Relaxed structures: CdZnSSe

One point defect at a time was put into CdZnSSe: Se vacancy (site 1 of 4); Zn-on-Cd antisite (next to 4 Se). The perfect cell has 48 atoms. Its lattice was held, and the atoms relaxed.

CdZnSSe (P3m1), relaxed in HSE06:
{"group": "P3m1", "cell": {"a": 4.081, "c": 26.95}, "sites": [["Cd", "1a", 0, 0, 0.0005], ["Cd", "1b", "1/3", "2/3", 0.1286], ["Cd", "1b", "1/3", "2/3", 0.3799], ["Cd", "1b", "1/3", "2/3", 0.7406], ["S", "1a", 0, 0, 0.4137], ["S", "1b", "1/3", "2/3", 0.0348], ["S", "1b", "1/3", "2/3", 0.2854], ["S", "1c", "2/3", "1/3", 0.5254], ["Se", "1a", 0, 0, 0.9022], ["Se", "1b", "1/3", "2/3", 0.6426], ["Se", "1c", "2/3", "1/3", 0.169], ["Se", "1c", "2/3", "1/3", 0.7812], ["Zn", "1a", 0, 0, 0.5005], ["Zn", "1c", "2/3", "1/3", 0.2604], ["Zn", "1c", "2/3", "1/3", 0.6124], ["Zn", "1c", "2/3", "1/3", 0.8724]]}

CdZnSSe (P3m1), relaxed in r2SCAN+D4:
{"group": "P3m1", "cell": {"a": 4.042, "c": 26.822}, "sites": [["Cd", "1a", 0, 0, 0.0002], ["Cd", "1b", "1/3", "2/3", 0.2602], ["Cd", "1b", "1/3", "2/3", 0.6201], ["Cd", "1b", "1/3", "2/3", 0.8715], ["S", "1a", 0, 0, 0.5855], ["S", "1b", "1/3", "2/3", 0.7144], ["S", "1b", "1/3", "2/3", 0.965], ["S", "1c", "2/3", "1/3", 0.4746], ["Se", "1a", 0, 0, 0.0984], ["Se", "1b", "1/3", "2/3", 0.3581], ["Se", "1c", "2/3", "1/3", 0.2185], ["Se", "1c", "2/3", "1/3", 0.8299], ["Zn", "1a", 0, 0, 0.4991], ["Zn", "1c", "2/3", "1/3", 0.1279], ["Zn", "1c", "2/3", "1/3", 0.388], ["Zn", "1c", "2/3", "1/3", 0.7391]]}

A neutral Se vacancy (site 1 of 4) in CdZnSSe (P3m1), 48-atom cell, relaxed in HSE06:
{"group": "P31m", "cell": {"a": 7.068, "c": 26.95}, "sites": [["Cd", "3c", 0, 0.2551, 0.2547], ["Cd", "3c", 0, 0.3327, 0.6189], ["Cd", "3c", 0, 0.3332, 0.8726], ["Cd", "3c", 0, 0.6639, 0.0018], ["S", "1a", 0, 0, 0.4744], ["S", "2b", "1/3", "2/3", 0.4716], ["S", "3c", 0, 0.3316, 0.9676], ["S", "3c", 0, 0.3332, 0.7146], ["S", "3c", 0, 0.6658, 0.5852], ["Se", "1a", 0, 0, 0.832], ["Se", "2b", "1/3", "2/3", 0.2261], ["Se", "2b", "1/3", "2/3", 0.8321], ["Se", "3c", 0, 0.3284, 0.354], ["Se", "3c", 0, 0.6623, 0.1015], ["Zn", "1a", 0, 0, 0.116], ["Zn", "1a", 0, 0, 0.3874], ["Zn", "1a", 0, 0, 0.7396], ["Zn", "2b", "1/3", "2/3", 0.137], ["Zn", "2b", "1/3", "2/3", 0.383], ["Zn", "2b", "1/3", "2/3", 0.7396], ["Zn", "3c", 0, 0.6648, 0.4973]]}

A neutral Se vacancy (site 1 of 4) in CdZnSSe (P3m1), 48-atom cell, relaxed in PBEsol:
{"group": "P31m", "cell": {"a": 6.98, "c": 26.693}, "sites": [["Cd", "3c", 0, 0.2503, 0.2538], ["Cd", "3c", 0, 0.3324, 0.6188], ["Cd", "3c", 0, 0.3333, 0.8733], ["Cd", "3c", 0, 0.6648, 0.003], ["S", "1a", 0, 0, 0.4741], ["S", "2b", "1/3", "2/3", 0.4707], ["S", "3c", 0, 0.3321, 0.968], ["S", "3c", 0, 0.3332, 0.7144], ["S", "3c", 0, 0.6656, 0.5843], ["Se", "1a", 0, 0, 0.8316], ["Se", "2b", "1/3", "2/3", 0.227], ["Se", "2b", "1/3", "2/3", 0.8316], ["Se", "3c", 0, 0.3277, 0.3533], ["Se", "3c", 0, 0.6617, 0.1028], ["Zn", "1a", 0, 0, 0.1189], ["Zn", "1a", 0, 0, 0.3874], ["Zn", "1a", 0, 0, 0.7392], ["Zn", "2b", "1/3", "2/3", 0.1378], ["Zn", "2b", "1/3", "2/3", 0.3823], ["Zn", "2b", "1/3", "2/3", 0.7391], ["Zn", "3c", 0, 0.6645, 0.4965]]}

A neutral Se vacancy (site 1 of 4) in CdZnSSe (P3m1), 48-atom cell, relaxed in r2SCAN:
{"group": "P31m", "cell": {"a": 7.031, "c": 26.907}, "sites": [["Cd", "3c", 0, 0.2508, 0.2545], ["Cd", "3c", 0, 0.3325, 0.6187], ["Cd", "3c", 0, 0.3332, 0.8728], ["Cd", "3c", 0, 0.664, 0.0028], ["S", "1a", 0, 0, 0.4741], ["S", "2b", "1/3", "2/3", 0.4711], ["S", "3c", 0, 0.3317, 0.9678], ["S", "3c", 0, 0.3332, 0.7144], ["S", "3c", 0, 0.6656, 0.5842], ["Se", "1a", 0, 0, 0.8313], ["Se", "2b", "1/3", "2/3", 0.2266], ["Se", "2b", "1/3", "2/3", 0.8314], ["Se", "3c", 0, 0.3284, 0.354], ["Se", "3c", 0, 0.6622, 0.1026], ["Zn", "1a", 0, 0, 0.1167], ["Zn", "1a", 0, 0, 0.3875], ["Zn", "1a", 0, 0, 0.7392], ["Zn", "2b", "1/3", "2/3", 0.1379], ["Zn", "2b", "1/3", "2/3", 0.3828], ["Zn", "2b", "1/3", "2/3", 0.7392], ["Zn", "3c", 0, 0.6647, 0.4967]]}

A neutral Se vacancy (site 1 of 4) in CdZnSSe (P3m1), 48-atom cell, relaxed in r2SCAN+D4:
{"group": "P31m", "cell": {"a": 7.001, "c": 26.822}, "sites": [["Cd", "3c", 0, 0.3356, 0.9967], ["Cd", "3c", 0, 0.6667, 0.1269], ["Cd", "3c", 0, 0.6676, 0.3813], ["Cd", "3c", 0, 0.7499, 0.7459], ["S", "1a", 0, 0, 0.5261], ["S", "2b", "1/3", "2/3", 0.5293], ["S", "3c", 0, 0.3345, 0.4161], ["S", "3c", 0, 0.6668, 0.2856], ["S", "3c", 0, 0.6681, 0.032], ["Se", "1a", 0, 0, 0.1687], ["Se", "2b", "1/3", "2/3", 0.1687], ["Se", "2b", "1/3", "2/3", 0.7731], ["Se", "3c", 0, 0.3378, 0.897], ["Se", "3c", 0, 0.6718, 0.6464], ["Zn", "1a", 0, 0, 0.2608], ["Zn", "1a", 0, 0, 0.6127], ["Zn", "1a", 0, 0, 0.8816], ["Zn", "2b", "1/3", "2/3", 0.2609], ["Zn", "2b", "1/3", "2/3", 0.6175], ["Zn", "2b", "1/3", "2/3", 0.8619], ["Zn", "3c", 0, 0.3354, 0.5036]]}

A neutral Zn-on-Cd antisite (next to 4 Se) in CdZnSSe (P3m1), 48-atom cell, relaxed in HSE06:
{"group": "P31m", "cell": {"a": 7.068, "c": 26.95}, "sites": [["Cd", "1a", 0, 0, 0.6191], ["Cd", "1a", 0, 0, 0.8726], ["Cd", "2b", "1/3", "2/3", 0.259], ["Cd", "2b", "1/3", "2/3", 0.6195], ["Cd", "2b", "1/3", "2/3", 0.872], ["Cd", "3c", 0, 0.3341, 0.0011], ["S", "1a", 0, 0, 0.714], ["S", "1a", 0, 0, 0.9667], ["S", "2b", "1/3", "2/3", 0.7143], ["S", "2b", "1/3", "2/3", 0.9662], ["S", "3c", 0, 0.3338, 0.5851], ["S", "3c", 0, 0.6683, 0.4726], ["Se", "1a", 0, 0, 0.3509], ["Se", "2b", "1/3", "2/3", 0.3568], ["Se", "3c", 0, 0.3355, 0.0998], ["Se", "3c", 0, 0.6672, 0.8314], ["Se", "3c", 0, 0.6827, 0.2217], ["Zn", "1a", 0, 0, 0.2576], ["Zn", "3c", 0, 0.3337, 0.498], ["Zn", "3c", 0, 0.6669, 0.7397], ["Zn", "3c", 0, 0.6697, 0.1301], ["Zn", "3c", 0, 0.6706, 0.3853]]}

A neutral Zn-on-Cd antisite (next to 4 Se) in CdZnSSe (P3m1), 48-atom cell, relaxed in PBEsol:
{"group": "P31m", "cell": {"a": 6.98, "c": 26.693}, "sites": [["Cd", "1a", 0, 0, 0.6191], ["Cd", "1a", 0, 0, 0.8729], ["Cd", "2b", "1/3", "2/3", 0.2595], ["Cd", "2b", "1/3", "2/3", 0.6195], ["Cd", "2b", "1/3", "2/3", 0.8722], ["Cd", "3c", 0, 0.3342, 0.0015], ["S", "1a", 0, 0, 0.7139], ["S", "1a", 0, 0, 0.9667], ["S", "2b", "1/3", "2/3", 0.7142], ["S", "2b", "1/3", "2/3", 0.9661], ["S", "3c", 0, 0.3339, 0.5846], ["S", "3c", 0, 0.6684, 0.4727], ["Se", "1a", 0, 0, 0.351], ["Se", "2b", "1/3", "2/3", 0.3573], ["Se", "3c", 0, 0.3357, 0.1002], ["Se", "3c", 0, 0.6673, 0.8306], ["Se", "3c", 0, 0.6833, 0.2217], ["Zn", "1a", 0, 0, 0.2581], ["Zn", "3c", 0, 0.334, 0.4976], ["Zn", "3c", 0, 0.667, 0.739], ["Zn", "3c", 0, 0.6697, 0.1303], ["Zn", "3c", 0, 0.671, 0.3856]]}

A neutral Zn-on-Cd antisite (next to 4 Se) in CdZnSSe (P3m1), 48-atom cell, relaxed in r2SCAN:
{"group": "P31m", "cell": {"a": 7.031, "c": 26.907}, "sites": [["Cd", "1a", 0, 0, 0.6189], ["Cd", "1a", 0, 0, 0.8727], ["Cd", "2b", "1/3", "2/3", 0.2597], ["Cd", "2b", "1/3", "2/3", 0.6194], ["Cd", "2b", "1/3", "2/3", 0.8721], ["Cd", "3c", 0, 0.3342, 0.0018], ["S", "1a", 0, 0, 0.7138], ["S", "1a", 0, 0, 0.9668], ["S", "2b", "1/3", "2/3", 0.7141], ["S", "2b", "1/3", "2/3", 0.9661], ["S", "3c", 0, 0.3339, 0.5842], ["S", "3c", 0, 0.6686, 0.4724], ["Se", "1a", 0, 0, 0.3508], ["Se", "2b", "1/3", "2/3", 0.3574], ["Se", "3c", 0, 0.3357, 0.1006], ["Se", "3c", 0, 0.6673, 0.8305], ["Se", "3c", 0, 0.6835, 0.2218], ["Zn", "1a", 0, 0, 0.2578], ["Zn", "3c", 0, 0.3339, 0.4975], ["Zn", "3c", 0, 0.667, 0.7393], ["Zn", "3c", 0, 0.6698, 0.1307], ["Zn", "3c", 0, 0.6711, 0.3855]]}

A neutral Zn-on-Cd antisite (next to 4 Se) in CdZnSSe (P3m1), 48-atom cell, relaxed in r2SCAN+D4:
{"group": "P31m", "cell": {"a": 7.001, "c": 26.822}, "sites": [["Cd", "1a", 0, 0, 0.1272], ["Cd", "1a", 0, 0, 0.3811], ["Cd", "2b", "1/3", "2/3", 0.1279], ["Cd", "2b", "1/3", "2/3", 0.3805], ["Cd", "2b", "1/3", "2/3", 0.7402], ["Cd", "3c", 0, 0.6658, 0.998], ["S", "1a", 0, 0, 0.0332], ["S", "1a", 0, 0, 0.2862], ["S", "2b", "1/3", "2/3", 0.0339], ["S", "2b", "1/3", "2/3", 0.2859], ["S", "3c", 0, 0.3313, 0.5275], ["S", "3c", 0, 0.6661, 0.4159], ["Se", "1a", 0, 0, 0.6492], ["Se", "2b", "1/3", "2/3", 0.6425], ["Se", "3c", 0, 0.3165, 0.7783], ["Se", "3c", 0, 0.3326, 0.1697], ["Se", "3c", 0, 0.6643, 0.8994], ["Zn", "1a", 0, 0, 0.7421], ["Zn", "3c", 0, 0.3287, 0.6145], ["Zn", "3c", 0, 0.3303, 0.8693], ["Zn", "3c", 0, 0.333, 0.2609], ["Zn", "3c", 0, 0.666, 0.5026]]}
